Relaxed structures from a DFT study of interstitial Na in LiTaO3 (R3c)

They can include metastable forms and reference structures, such as a clean host or a free molecule. Learned potentials proposed many of the starting structures, and made any amorphous part.

A periodic cell (Li16NaO48Ta16, charge +1), relaxed in r2SCAN:
81
Lattice="5.1374 -8.8982 0 -5.1374 -8.8982 0 -5.1374 -2.9661 -9.201" pbc="T T T"
Li -2.567 -16.299 -9.136
Li -5.124 -11.88 -9.134
Li -0.019 -11.875 -9.13
Li -2.57 -7.418 -9.114
Ta -7.71 -10.39 -8.667
Ta -5.178 -14.842 -8.433
Ta -2.559 -10.351 -8.429
Ta -5.117 -5.965 -8.432
O -4.139 -19.516 -7.473
O -4.165 -16.143 -7.469
O -1.648 -15.067 -7.49
O -6.815 -15.026 -7.468
O -4.519 -13.287 -7.495
O -1.54 -11.694 -7.489
O -6.716 -11.63 -7.479
O -4.191 -10.57 -7.466
O -7.123 -8.906 -7.479
O -1.895 -8.836 -7.471
O -4.135 -7.29 -7.467
O -4.486 -4.433 -7.476
Li -2.569 -13.348 -6.867
Li -5.155 -8.913 -6.837
Li 0.023 -8.908 -6.823
Li -2.575 -4.431 -6.825
Ta -2.573 -16.299 -6.171
Ta -5.119 -11.88 -6.17
Ta -0.014 -11.884 -6.167
Li -7.677 -10.368 -6.21
Ta -2.572 -7.423 -6.128
O -3.592 -17.664 -5.241
O -3.227 -14.774 -5.197
O -6.141 -13.159 -5.166
O -1.005 -13.206 -5.192
O -3.483 -12.066 -5.188
O -0.611 -10.354 -5.169
O -5.805 -10.311 -5.246
O -3.568 -8.745 -5.167
O -6.095 -7.641 -5.162
O -0.931 -7.618 -5.16
O -3.217 -5.896 -5.166
O -3.46 -3.183 -5.237
Li -2.562 -10.381 -4.55
Li 0.002 -14.841 -4.548
Li -0.006 -5.934 -4.548
Na 2.558 -10.383 -4.194
Ta -2.571 -13.353 -3.876
Ta -5.123 -8.895 -3.832
Ta -0.025 -8.891 -3.828
Ta -2.573 -4.477 -3.828
O -1.578 -14.677 -2.887
O -4.215 -13.548 -2.888
O 0.895 -13.543 -2.905
O -1.917 -11.824 -2.894
O -4.139 -10.254 -2.905
O -1.667 -9.113 -2.894
O -4.493 -7.356 -2.898
O 0.673 -7.356 -2.908
O -1.553 -5.788 -2.893
O -1.575 -18.01 -2.77
O 0.962 -10.159 -2.767
O -1.961 -2.986 -2.774
Li -2.573 -7.417 -2.384
Li 0.006 -11.849 -2.224
Li 2.579 -7.434 -2.224
Li -0.025 -2.971 -2.227
Ta -0.041 -14.812 -1.573
Ta -2.574 -10.437 -1.575
Ta 0.04 -5.917 -1.571
Ta 2.565 -10.389 -1.432
O -0.991 -16.137 -0.576
O -0.658 -13.29 -0.586
O -3.577 -11.729 -0.583
O -0.951 -10.59 -0.574
O -3.254 -8.866 -0.637
O -0.976 -7.287 -0.634
O -3.484 -6.105 -0.631
O 1.662 -6.137 -0.578
O -0.634 -4.426 -0.579
O 1.556 -11.714 -0.525
O 1.924 -8.845 -0.526
O -0.916 -1.698 -0.523

A periodic cell (Li16NaO48Ta16, charge +1), relaxed in r2SCAN:
81
Lattice="5.1374 -8.8982 0 -5.1374 -8.8982 0 -5.1374 -2.9661 -9.201" pbc="T T T"
Li -5.138 -11.916 -9.176
Li -7.68 -7.46 -9.158
Li -5.14 -3.047 -9.166
Li -2.522 -7.461 -9.145
Ta -7.693 -10.406 -8.697
Ta -5.11 -14.919 -8.496
Ta -2.554 -10.411 -8.491
Ta -5.139 -6.027 -8.496
O -6.728 -15.242 -7.559
O -6.621 -11.574 -7.554
O -4.122 -19.563 -7.521
O -4.124 -16.227 -7.504
O -1.658 -15.132 -7.537
O -4.522 -13.352 -7.521
O -1.557 -11.729 -7.516
O -4.177 -10.601 -7.498
O -7.098 -8.931 -7.521
O -1.895 -8.921 -7.508
O -4.116 -7.304 -7.507
O -4.628 -4.453 -7.546
Na -7.678 -13.391 -7.048
Li -2.552 -13.408 -6.915
Li 0.022 -8.972 -6.915
Li -5.124 -8.934 -6.916
Ta -2.552 -16.365 -6.191
Ta -5.091 -11.904 -6.202
Ta -0.012 -11.903 -6.2
Li -7.642 -10.407 -6.172
Ta -2.546 -7.506 -6.165
O -3.492 -17.781 -5.226
O -3.209 -14.831 -5.234
O -6.113 -13.201 -5.229
O -0.979 -13.236 -5.216
O -3.46 -12.102 -5.226
O -5.871 -10.391 -5.229
O -0.636 -10.369 -5.235
O -3.569 -8.821 -5.22
O -6.049 -7.676 -5.222
O -0.895 -7.675 -5.203
O -3.181 -5.949 -5.234
O -3.455 -3.134 -5.243
Li -2.546 -10.428 -4.585
Li -5.084 -5.994 -4.626
Li -0.003 -5.97 -4.615
Li 2.546 -10.416 -4.114
Ta -2.55 -13.403 -3.913
Ta -5.142 -8.968 -3.892
Ta 0.021 -8.957 -3.886
Ta -2.551 -4.481 -3.911
O 0.924 -13.612 -2.98
O 0.686 -7.414 -2.953
O -1.533 -5.796 -2.965
O -1.635 -18.072 -2.888
O -1.569 -14.734 -2.933
O -4.199 -13.58 -2.936
O -1.903 -11.874 -2.929
O -4.128 -10.286 -2.935
O 1.018 -10.265 -2.885
O -1.617 -9.168 -2.925
O -4.485 -7.433 -2.946
O -1.944 -2.961 -2.904
Li -2.54 -7.45 -2.47
Li 0.027 -11.937 -2.301
Li 2.588 -7.484 -2.281
Li -0.024 -2.997 -2.296
Ta -0.015 -14.883 -1.639
Ta -2.549 -10.475 -1.613
Ta 0.05 -5.962 -1.637
Ta 2.577 -10.436 -1.503
O -0.614 -13.343 -0.671
O -0.978 -7.313 -0.708
O -3.469 -6.142 -0.685
O -0.979 -16.2 -0.631
O -3.549 -11.755 -0.594
O 1.596 -11.785 -0.592
O -0.934 -10.642 -0.59
O -3.222 -8.925 -0.645
O 1.916 -8.902 -0.591
O 1.669 -6.176 -0.632
O -0.635 -4.466 -0.639
O -0.902 -1.75 -0.622

A periodic cell (Li38NaO114Ta38, charge +1), relaxed in r2SCAN:
191
Lattice="7.706 10.3812 4.6005 12.8434 -1.483 -4.6005 -5.1374 11.8642 -4.6005" pbc="T T T"
Li 7.701 10.384 -9.179
O 8.365 8.944 -7.535
O 6.143 10.548 -7.54
O 8.62 11.665 -7.537
Li 5.138 8.898 -6.987
Li 10.278 8.899 -6.868
Li 7.704 13.354 -6.871
Ta 10.289 5.935 -6.185
Ta 2.517 10.391 -6.218
Ta 7.732 10.404 -6.217
Ta 10.276 14.828 -6.188
O 6.709 9.041 -5.295
O 4.222 10.221 -5.283
O 12.201 3.013 -5.221
O 9.285 4.6 -5.23
O 6.76 5.721 -5.198
O 11.931 5.718 -5.231
O 4.468 7.445 -5.244
O 9.632 7.455 -5.217
O 1.57 9.058 -5.218
O 11.853 9.054 -5.229
O -0.929 10.178 -5.239
O 9.356 10.168 -5.232
O 1.917 11.911 -5.228
O 7.06 11.902 -5.228
O 12.193 11.9 -5.218
O 4.128 13.514 -5.217
O 9.268 13.502 -5.231
O 6.783 14.617 -5.223
O 11.917 14.619 -5.224
O 9.628 16.356 -5.228
O 11.843 17.933 -5.19
Li 10.287 2.954 -4.572
Li 2.535 7.376 -4.568
Li 7.701 7.414 -4.569
Li 12.841 7.408 -4.565
Li -0.003 11.858 -4.565
Li 5.136 11.893 -4.573
Li 10.269 11.858 -4.571
Li 7.7 16.304 -4.572
Li 12.845 16.296 -4.57
Ta 5.126 8.93 -4.082
Ta 10.266 0.015 -3.87
Ta 7.736 4.416 -3.913
Ta 12.84 4.442 -3.873
Ta -0.02 8.914 -3.897
Ta 10.292 8.893 -3.888
Ta -2.559 13.342 -3.894
Ta 7.709 13.341 -3.892
Ta 12.829 13.323 -3.894
Ta 2.564 13.351 -3.878
Ta 10.252 17.781 -3.869
Ta 15.422 17.781 -3.868
O 6.111 4.08 -2.97
O 3.048 5.994 -2.959
O 8.606 -0.196 -2.934
O 5.761 1.48 -2.9
O 10.924 1.535 -2.917
O 3.56 3.14 -2.912
O 8.737 3.11 -2.938
O 13.841 3.12 -2.921
O 11.195 4.247 -2.919
O 8.3 5.978 -2.919
O 13.492 5.976 -2.927
O 0.984 7.619 -2.904
O 11.29 7.564 -2.936
O 6.197 7.756 -2.94
O -1.661 8.695 -2.929
O 3.568 8.674 -2.908
O 8.666 8.711 -2.899
O 13.779 8.685 -2.924
O 0.637 10.445 -2.943
O 5.731 10.406 -2.925
O 10.932 10.428 -2.928
O 16.066 10.423 -2.943
O -1.571 12.025 -2.918
O 3.552 12.019 -2.915
O 8.708 12.011 -2.937
O 13.843 12.013 -2.936
O 0.911 13.148 -2.924
O 6.054 13.118 -2.928
O 11.189 13.135 -2.922
O 16.326 13.132 -2.937
O -1.926 14.877 -2.935
O 3.207 14.878 -2.921
O 8.334 14.872 -2.933
O 13.481 14.868 -2.923
O 0.999 16.487 -2.931
O 6.124 16.46 -2.928
O 11.261 16.456 -2.916
O 16.414 16.456 -2.914
O 3.482 17.589 -2.927
O 8.604 17.581 -2.925
O 13.765 17.574 -2.922
O 10.906 19.318 -2.926
Na 5.142 5.932 -2.437
Li 7.7 1.486 -2.27
Li -0.004 5.924 -2.276
Li 10.269 5.929 -2.273
Li 15.41 5.925 -2.274
Li 2.558 10.37 -2.307
Li 7.695 10.387 -2.311
Li 12.849 10.37 -2.272
Li -0.002 14.841 -2.313
Li 5.128 14.821 -2.268
Li 10.25 14.816 -2.278
Li 15.417 14.806 -2.286
Li 7.685 19.263 -2.274
Ta 5.135 2.943 -1.579
Ta -0.014 2.958 -1.575
Ta 10.272 2.97 -1.575
Ta 2.532 7.418 -1.584
Ta 7.735 7.427 -1.585
Ta 12.843 7.396 -1.579
Li 5.165 8.916 -1.569
Ta 10.263 11.841 -1.593
Ta 15.414 11.844 -1.597
Ta 0.01 11.861 -1.588
Ta 5.129 11.875 -1.59
Ta 2.569 16.314 -1.576
Ta 7.682 16.3 -1.584
Ta 12.843 16.269 -1.606
Ta 5.117 20.755 -1.59
Ta 17.971 7.409 -1.499
O 14.782 13.393 -0.66
O 9.333 16.08 -0.652
O 1.915 0.042 -0.628
O 4.13 1.617 -0.624
O 1.643 2.749 -0.636
O 6.777 2.757 -0.615
O 4.502 4.493 -0.629
O 9.619 4.508 -0.635
O 1.578 6.09 -0.608
O 6.712 6.12 -0.62
O 11.836 6.083 -0.623
O 9.365 7.23 -0.621
O 14.49 7.196 -0.622
O 4.235 7.299 -0.634
O 6.956 8.938 -0.625
O 12.192 8.935 -0.639
O 17.311 8.941 -0.593
O 1.907 8.959 -0.634
O 4.196 10.45 -0.633
O 9.247 10.523 -0.635
O 14.396 10.538 -0.632
O 19.528 10.535 -0.625
O 1.668 11.653 -0.637
O 6.772 11.653 -0.625
O 11.909 11.655 -0.619
O 17.058 11.651 -0.631
O 4.474 13.382 -0.623
O 9.607 13.375 -0.636
O 1.558 14.995 -0.624
O 6.682 14.972 -0.635
O 11.836 14.992 -0.598
O 4.213 16.102 -0.624
O 1.924 17.846 -0.621
O 7.06 17.841 -0.623
O 4.129 19.429 -0.624
O 1.65 20.559 -0.595
Li 2.58 4.435 0.022
Li 7.692 4.454 0.024
Li 10.276 8.899 0.034
Li 15.393 8.894 0.023
Li 7.68 13.332 0.031
Li 12.863 13.342 0.046
Li 2.56 13.351 0.028
Li 5.135 17.785 0.028
Li 5.111 8.901 0.481
Ta 5.138 5.937 0.711
Ta 10.267 5.925 0.724
Ta 2.564 10.373 0.713
Ta 7.687 10.376 0.718
Ta 12.816 10.375 0.7
Ta 5.134 14.825 0.725
Ta 10.226 14.795 0.701
O 3.485 5.724 1.66
O 5.755 7.461 1.708
O 10.913 7.455 1.677
O 8.691 9.042 1.664
O 13.831 9.036 1.663
O 3.572 9.067 1.708
O 6.056 10.154 1.711
O 11.172 10.161 1.658
O 8.331 11.893 1.677
O 6.123 13.495 1.68
O 8.582 14.594 1.658
O 5.783 16.358 1.672
Li 7.684 7.411 2.333
Li 5.137 11.851 2.331
Li 10.26 11.854 2.327

A periodic cell (Li16NaO48Ta16, charge +1), relaxed in HSE06:
81
Lattice="5.1374 -8.8982 0 -5.1374 -8.8982 0 -5.1374 -2.9661 -9.201" pbc="T T T"
Li -5.138 -11.917 -9.183
Li -7.68 -7.459 -9.169
Li -2.523 -7.461 -9.159
Li -5.138 -3.049 -9.174
Ta -7.692 -10.405 -8.694
Ta -5.113 -14.92 -8.495
Ta -2.553 -10.413 -8.489
Ta -5.139 -6.026 -8.494
O -6.721 -15.251 -7.561
O -4.107 -19.572 -7.514
O -4.122 -16.208 -7.503
O -1.647 -15.141 -7.536
O -4.543 -13.354 -7.517
O -1.552 -11.715 -7.512
O -6.622 -11.56 -7.546
O -4.161 -10.614 -7.495
O -7.112 -8.934 -7.516
O -1.911 -8.923 -7.507
O -4.117 -7.29 -7.503
O -4.644 -4.456 -7.544
Na -7.679 -13.392 -7.063
Li -2.554 -13.41 -6.923
Li 0.022 -8.971 -6.925
Li -5.128 -8.94 -6.925
Ta -2.551 -16.367 -6.19
Ta -5.091 -11.901 -6.199
Ta -0.011 -11.904 -6.198
Li -7.646 -10.41 -6.18
Ta -2.548 -7.506 -6.166
O -3.496 -17.765 -5.22
O -3.193 -14.836 -5.231
O -6.117 -13.187 -5.228
O -0.981 -13.221 -5.212
O -3.471 -12.109 -5.223
O -5.851 -10.391 -5.224
O -0.62 -10.373 -5.233
O -3.57 -8.806 -5.216
O -6.057 -7.685 -5.222
O -0.908 -7.689 -5.202
O -3.16 -5.951 -5.232
O -3.464 -3.145 -5.238
Li -2.544 -10.428 -4.594
Li -5.084 -5.994 -4.632
Li -0.004 -5.973 -4.625
Li 2.55 -10.421 -4.122
Ta -2.551 -13.404 -3.914
Ta -5.139 -8.966 -3.888
Ta 0.02 -8.958 -3.886
Ta -2.551 -4.485 -3.907
O 0.938 -13.624 -2.976
O 0.666 -7.416 -2.951
O -1.531 -5.783 -2.957
O -1.625 -18.081 -2.889
O -1.566 -14.716 -2.929
O -4.187 -13.592 -2.936
O -1.919 -11.879 -2.924
O -4.124 -10.269 -2.929
O 1.021 -10.253 -2.884
O -1.606 -9.179 -2.922
O -4.5 -7.434 -2.943
O -1.957 -2.965 -2.903
Li -2.54 -7.453 -2.479
Li 0.027 -11.94 -2.312
Li 2.585 -7.485 -2.294
Li -0.023 -3 -2.307
Ta -0.017 -14.884 -1.636
Ta -2.548 -10.477 -1.608
Ta 0.052 -5.961 -1.636
Ta 2.576 -10.434 -1.51
O -0.596 -13.346 -0.669
O -0.98 -7.297 -0.701
O -3.477 -6.154 -0.679
O -0.98 -16.184 -0.628
O 1.591 -11.766 -0.59
O -3.555 -11.74 -0.595
O -0.945 -10.652 -0.589
O -3.204 -8.926 -0.64
O 1.933 -8.906 -0.59
O 1.656 -6.189 -0.629
O -0.619 -4.469 -0.637
O -0.917 -1.762 -0.619

A periodic cell (Li16NaO48Ta16, net moment 1 μB), relaxed in HSE06:
81
Lattice="5.1374 -8.8982 0 -5.1374 -8.8982 0 -5.1374 -2.9661 -9.201" pbc="T T T"
Li -5.131 -11.926 -9.17
Li -2.518 -7.469 -9.15
Li -7.687 -7.446 -9.182
Li -5.139 -3.042 -9.184
Ta -7.694 -10.398 -8.697
Ta -5.107 -14.948 -8.531
Ta -2.542 -10.43 -8.518
Ta -5.138 -6.022 -8.495
O -4.11 -19.566 -7.514
O -4.117 -16.221 -7.503
O -6.739 -15.255 -7.547
O -1.649 -15.136 -7.537
O -4.591 -13.365 -7.482
O -1.547 -11.732 -7.518
O -6.626 -11.55 -7.544
O -4.163 -10.611 -7.502
O -7.105 -8.931 -7.517
O -1.934 -8.947 -7.477
O -4.128 -7.294 -7.503
O -4.627 -4.458 -7.543
Na -7.657 -13.386 -7.059
Li -2.595 -13.414 -6.953
Li -5.118 -8.95 -6.9
Li 0.012 -8.965 -6.932
Ta -2.558 -16.369 -6.194
Ta -5.065 -11.898 -6.23
Ta -0.017 -11.91 -6.203
Li -7.646 -10.419 -6.175
Ta -2.526 -7.49 -6.199
O -3.498 -17.769 -5.224
O -3.198 -14.835 -5.236
O -0.971 -13.227 -5.205
O -6.116 -13.15 -5.184
O -3.447 -12.109 -5.226
O -5.866 -10.377 -5.221
O -0.622 -10.38 -5.232
O -3.578 -8.793 -5.196
O -6.062 -7.677 -5.223
O -0.896 -7.693 -5.204
O -3.171 -5.953 -5.206
O -3.465 -3.146 -5.246
Li -2.555 -10.41 -4.611
Li -5.082 -6.005 -4.61
Li -0.01 -5.962 -4.637
Li 2.571 -10.434 -4.116
Ta -2.552 -13.396 -3.922
Ta -5.129 -8.985 -3.926
Ta 0.021 -8.959 -3.888
Ta -2.541 -4.504 -3.933
O 0.924 -13.615 -2.965
O 0.671 -7.419 -2.95
O -1.523 -5.797 -2.96
O -1.629 -18.074 -2.886
O -1.572 -14.716 -2.938
O -4.185 -13.588 -2.935
O -1.913 -11.882 -2.919
O -4.121 -10.283 -2.932
O 1.016 -10.253 -2.888
O -1.608 -9.18 -2.926
O -4.521 -7.44 -2.926
O -1.991 -2.98 -2.865
Li -2.553 -7.457 -2.5
Li 0.038 -11.942 -2.31
Li 2.596 -7.491 -2.291
Li -0.04 -3.002 -2.318
Ta -0.003 -14.879 -1.671
Ta -2.552 -10.479 -1.609
Ta 0.05 -5.962 -1.641
Ta 2.605 -10.43 -1.535
O -0.606 -13.346 -0.663
O -0.976 -7.299 -0.698
O -3.464 -6.152 -0.683
O -0.982 -16.17 -0.608
O -3.549 -11.746 -0.593
O -0.95 -10.649 -0.591
O -3.203 -8.925 -0.636
O 1.926 -8.903 -0.584
O 1.654 -6.184 -0.635
O -0.619 -4.47 -0.637
O -0.89 -1.762 -0.621
O 1.602 -11.724 -0.543

A periodic cell (Li16NaO48Ta16, charge +1), relaxed in DD-RSH-CAM:
81
Lattice="5.1374 -8.8982 0 -5.1374 -8.8982 0 -5.1374 -2.9661 -9.201" pbc="T T T"
Li -5.138 -11.918 -9.189
Li -7.681 -7.458 -9.177
Li -2.524 -7.459 -9.166
Li -5.136 -3.051 -9.181
Ta -7.691 -10.407 -8.691
Ta -5.113 -14.918 -8.496
Ta -2.553 -10.415 -8.489
Ta -5.138 -6.022 -8.495
O -6.715 -15.254 -7.559
O -4.093 -19.584 -7.506
O -4.116 -16.189 -7.5
O -1.635 -15.156 -7.534
O -4.562 -13.357 -7.514
O -1.541 -11.698 -7.511
O -6.624 -11.552 -7.537
O -4.151 -10.631 -7.493
O -7.129 -8.941 -7.509
O -1.929 -8.924 -7.506
O -4.111 -7.272 -7.501
O -4.65 -4.458 -7.54
Na -7.68 -13.392 -7.062
Li -5.116 -17.866 -6.934
Li -2.552 -13.41 -6.931
Li -5.125 -8.942 -6.934
Ta -2.551 -16.367 -6.193
Ta -5.094 -11.903 -6.2
Ta -0.009 -11.904 -6.199
Li -7.645 -10.411 -6.183
Ta -2.548 -7.503 -6.169
O -3.502 -17.75 -5.22
O -3.175 -14.84 -5.227
O -6.125 -13.174 -5.226
O -0.987 -13.202 -5.208
O -3.484 -12.123 -5.22
O -5.835 -10.393 -5.223
O -0.604 -10.377 -5.231
O -3.575 -8.788 -5.214
O -6.067 -7.697 -5.22
O -0.92 -7.702 -5.2
O -3.144 -5.952 -5.229
O -3.472 -3.16 -5.237
Li -2.546 -10.428 -4.604
Li -5.084 -5.993 -4.64
Li -0.004 -5.975 -4.632
Li 2.55 -10.421 -4.125
Ta -2.551 -13.403 -3.915
Ta -5.139 -8.965 -3.891
Ta 0.019 -8.958 -3.888
Ta -2.55 -4.486 -3.908
O 0.95 -13.638 -2.972
O -1.525 -5.767 -2.954
O -1.616 -18.094 -2.89
O -1.558 -14.698 -2.925
O -4.176 -13.609 -2.932
O -1.938 -11.882 -2.921
O -4.119 -10.252 -2.927
O 1.029 -10.238 -2.886
O -1.596 -9.192 -2.921
O -4.517 -7.436 -2.94
O 0.648 -7.421 -2.947
O -1.973 -2.965 -2.904
Li -2.54 -7.453 -2.488
Li 0.028 -11.941 -2.322
Li 2.584 -7.485 -2.303
Li -0.023 -3 -2.316
Ta -0.015 -14.883 -1.636
Ta -2.548 -10.475 -1.61
Ta 0.05 -5.961 -1.635
Ta 2.576 -10.434 -1.513
O -0.578 -13.348 -0.665
O -0.988 -7.28 -0.694
O -3.489 -6.17 -0.67
O -0.987 -16.167 -0.626
O -3.562 -11.722 -0.594
O 1.585 -11.747 -0.586
O -0.956 -10.666 -0.589
O -3.184 -8.927 -0.634
O 1.952 -8.91 -0.587
O 1.644 -6.204 -0.626
O -0.601 -4.471 -0.633
O -0.928 -1.775 -0.616

A periodic cell (Li16NaO48Ta16, net moment 1 μB), relaxed in DD-RSH-CAM:
81
Lattice="5.1374 -8.8982 0 -5.1374 -8.8982 0 -5.1374 -2.9661 -9.201" pbc="T T T"
Li -5.129 -11.933 -9.174
Li -2.513 -7.465 -9.155
Li -7.691 -7.441 -9.193
Li -5.14 -3.049 -9.193
Ta -7.691 -10.4 -8.691
Ta -5.11 -14.949 -8.534
Ta -2.541 -10.426 -8.514
Ta -5.137 -6.019 -8.495
O -4.098 -19.578 -7.506
O -4.111 -16.203 -7.499
O -6.741 -15.267 -7.534
O -1.638 -15.151 -7.539
O -4.619 -13.356 -7.469
O -1.539 -11.716 -7.519
O -6.628 -11.538 -7.535
O -4.153 -10.628 -7.501
O -7.121 -8.936 -7.509
O -1.944 -8.946 -7.484
O -4.125 -7.28 -7.5
O -4.635 -4.46 -7.541
Na -7.655 -13.384 -7.062
Li -2.602 -13.416 -6.964
Li -5.124 -17.858 -6.94
Li -5.113 -8.953 -6.902
Ta -2.558 -16.371 -6.197
Ta -5.068 -11.906 -6.231
Ta -0.014 -11.909 -6.205
Li -7.64 -10.418 -6.172
Ta -2.527 -7.48 -6.206
O -3.505 -17.753 -5.225
O -3.179 -14.837 -5.234
O -0.977 -13.208 -5.202
O -6.125 -13.14 -5.182
O -3.463 -12.121 -5.218
O -5.854 -10.375 -5.22
O -0.607 -10.384 -5.231
O -3.589 -8.782 -5.198
O -6.073 -7.686 -5.221
O -0.91 -7.709 -5.201
O -3.156 -5.951 -5.199
O -3.475 -3.16 -5.244
Li -5.149 -14.865 -4.646
Li -2.559 -10.408 -4.623
Li -5.08 -6.005 -4.615
Li 2.574 -10.428 -4.11
Ta -2.551 -13.396 -3.924
Ta -5.127 -8.982 -3.932
Ta 0.019 -8.961 -3.891
Ta -2.542 -4.502 -3.93
O 0.941 -13.628 -2.96
O -1.518 -5.78 -2.954
O -1.616 -18.088 -2.89
O -1.562 -14.699 -2.936
O -4.173 -13.607 -2.932
O -1.932 -11.885 -2.914
O -4.114 -10.264 -2.929
O 1.027 -10.239 -2.891
O -1.598 -9.195 -2.924
O -4.534 -7.439 -2.933
O 0.651 -7.424 -2.948
O -2.002 -2.976 -2.871
Li -2.554 -7.457 -2.514
Li 0.04 -11.945 -2.318
Li 2.596 -7.495 -2.306
Li -0.038 -2.999 -2.329
Ta -0.007 -14.882 -1.668
Ta -2.555 -10.479 -1.61
Ta 0.05 -5.962 -1.64
Ta 2.602 -10.432 -1.534
O -0.579 -13.352 -0.666
O -0.983 -7.281 -0.688
O -3.48 -6.172 -0.672
O -0.991 -16.16 -0.61
O -3.556 -11.731 -0.592
O -0.96 -10.668 -0.59
O -3.183 -8.927 -0.63
O 1.946 -8.905 -0.585
O 1.643 -6.201 -0.632
O -0.6 -4.471 -0.635
O -0.901 -1.776 -0.619
O 1.604 -11.697 -0.538
